Relaxed structures: LaO2

In LaO2, every La atom was replaced by Y or Lu. Each began in the structure of LaO2, and the atoms and the lattice relaxed within its symmetry.

LaO2 (C2/m), relaxed in BEEF-vdW (VASP):
{"group": "C2/m", "cell": {"a": 6.866, "b": 4.151, "c": 6.758, "beta": 97.83}, "sites": [["La", "4i", 0.2003, 0, 0.2305], ["O", "4i", 0.0747, 0.5, 0.4276], ["O", "4i", 0.153, 0, 0.8618]]}

LaO2 (C2/m), relaxed in LDA (GPAW):
{"group": "C2/m", "cell": {"a": 6.709, "b": 4.066, "c": 6.541, "beta": 97.51}, "sites": [["La", "4i", 0.1997, 0, 0.2323], ["O", "4i", 0.0722, 0.5, 0.4256], ["O", "4i", 0.1538, 0, 0.8612]]}

YO2 (C2/m), relaxed in PBEsol (VASP):
{"group": "C2/m", "cell": {"a": 6.705, "b": 3.718, "c": 6.12, "beta": 96.42}, "sites": [["O", "4i", 0.0912, 0.5, 0.4425], ["O", "4i", 0.1476, 0, 0.8538], ["Y", "4i", 0.185, 0, 0.2292]]}

YO2 (C2/m), relaxed in BEEF-vdW (VASP):
{"group": "C2/m", "cell": {"a": 6.854, "b": 3.739, "c": 6.253, "beta": 96.07}, "sites": [["O", "4i", 0.0935, 0.5, 0.4473], ["O", "4i", 0.147, 0, 0.8552], ["Y", "4i", 0.1829, 0, 0.2284]]}

YO2 (C2/m), relaxed in LDA (GPAW):
{"group": "C2/m", "cell": {"a": 6.51, "b": 3.724, "c": 6.06, "beta": 97.2}, "sites": [["O", "4i", 0.0872, 0.5, 0.4351], ["O", "4i", 0.1486, 0, 0.8542], ["Y", "4i", 0.1906, 0, 0.2301]]}

LuO2 (C2/m), relaxed in PBEsol (VASP):
{"group": "C2/m", "cell": {"a": 6.761, "b": 3.571, "c": 6.003, "beta": 95.66}, "sites": [["Lu", "4i", 0.1789, 0, 0.2278], ["O", "4i", 0.0963, 0.5, 0.4522], ["O", "4i", 0.1454, 0, 0.8528]]}

LuO2 (C2/m), relaxed in BEEF-vdW (VASP):
{"group": "C2/m", "cell": {"a": 6.848, "b": 3.626, "c": 6.142, "beta": 95.62}, "sites": [["Lu", "4i", 0.1796, 0, 0.2274], ["O", "4i", 0.097, 0.5, 0.4529], ["O", "4i", 0.1456, 0, 0.8546]]}

LuO2 (C2/m), relaxed in LDA (GPAW):
{"group": "C2/m", "cell": {"a": 6.705, "b": 3.527, "c": 5.921, "beta": 95.72}, "sites": [["Lu", "4i", 0.1786, 0, 0.228], ["O", "4i", 0.0956, 0.5, 0.4524], ["O", "4i", 0.145, 0, 0.8519]]}

LuO2 (C2/m), relaxed in r2SCAN (VASP):
{"group": "C2/m", "cell": {"a": 6.779, "b": 3.592, "c": 6.049, "beta": 95.78}, "sites": [["Lu", "4i", 0.18, 0, 0.2283], ["O", "4i", 0.0961, 0.5, 0.4515], ["O", "4i", 0.1454, 0, 0.8534]]}

YO2 (C2/m), held on the lattice of LaO2, relaxed in PBEsol (VASP):
{"group": "C2/m", "cell": {"a": 6.747, "b": 4.094, "c": 6.606, "beta": 97.68}, "sites": [["O", "4i", 0.0908, 0.5, 0.4438], ["O", "4i", 0.1493, 0, 0.86], ["Y", "4i", 0.1942, 0, 0.225]]}

YO2 (C2/m), held on the lattice of LaO2, relaxed in BEEF-vdW (VASP):
{"group": "C2/m", "cell": {"a": 6.866, "b": 4.151, "c": 6.758, "beta": 97.83}, "sites": [["O", "4i", 0.0933, 0.5, 0.4481], ["O", "4i", 0.148, 0, 0.8608], ["Y", "4i", 0.1932, 0, 0.2245]]}

YO2 (C2/m), held on the lattice of LaO2, relaxed in LDA (GPAW):
{"group": "C2/m", "cell": {"a": 6.709, "b": 4.066, "c": 6.541, "beta": 97.51}, "sites": [["O", "4i", 0.0899, 0.5, 0.4437], ["O", "4i", 0.1495, 0, 0.8602], ["Y", "4i", 0.1936, 0, 0.2251]]}

YO2 (C2/m), held on the lattice of LaO2, relaxed in r2SCAN (VASP):
{"group": "C2/m", "cell": {"a": 6.804, "b": 4.122, "c": 6.676, "beta": 97.82}, "sites": [["O", "4i", 0.0906, 0.5, 0.4441], ["O", "4i", 0.1487, 0, 0.8602], ["Y", "4i", 0.1954, 0, 0.2251]]}
